Relaxed structures: MnPtSb

One point defect at a time was put into MnPtSb: Mn vacancy; Sb-on-Mn antisite; Pt vacancy. The perfect cell has 24 atoms. Its lattice was held, and the atoms relaxed.

A neutral Mn vacancy in MnPtSb (F-43m), 24-atom cell, spin-polarized, relaxed in PBE (VASP):
{"group": "F-43m", "cell": {"a": 12.457}, "sites": [["Mn", "4c", 0.25, 0.25, 0.25], ["Mn", "24f", 0, 0, 0.2512], ["Pt", "16e", 0.1216, 0.1216, 0.8784], ["Pt", "16e", 0.1261, 0.1261, 0.3739], ["Sb", "4a", 0, 0, 0], ["Sb", "4b", 0, 0, 0.5], ["Sb", "24g", 0.0045, 0.25, 0.75]]}

A neutral Sb-on-Mn antisite in MnPtSb (F-43m), 24-atom cell, spin-polarized, relaxed in PBE (VASP):
{"group": "F-43m", "cell": {"a": 12.457}, "sites": [["Mn", "4c", 0.25, 0.25, 0.25], ["Mn", "24f", 0, 0, 0.2502], ["Pt", "16e", 0.123, 0.123, 0.877], ["Pt", "16e", 0.1234, 0.1234, 0.3766], ["Sb", "4a", 0, 0, 0], ["Sb", "4b", 0, 0, 0.5], ["Sb", "4d", 0.25, 0.25, 0.75], ["Sb", "24g", 0.0078, 0.25, 0.25]]}

A neutral Pt vacancy in MnPtSb (F-43m), 24-atom cell, spin-polarized, relaxed in PBE (VASP):
{"group": "F-43m", "cell": {"a": 12.457}, "sites": [["Mn", "16e", 0.1196, 0.1196, 0.8804], ["Mn", "16e", 0.1263, 0.1263, 0.3737], ["Pt", "4b", 0, 0, 0.5], ["Pt", "24g", 0.0007, 0.25, 0.75], ["Sb", "16e", 0.1199, 0.1199, 0.1199], ["Sb", "16e", 0.125, 0.125, 0.625]]}
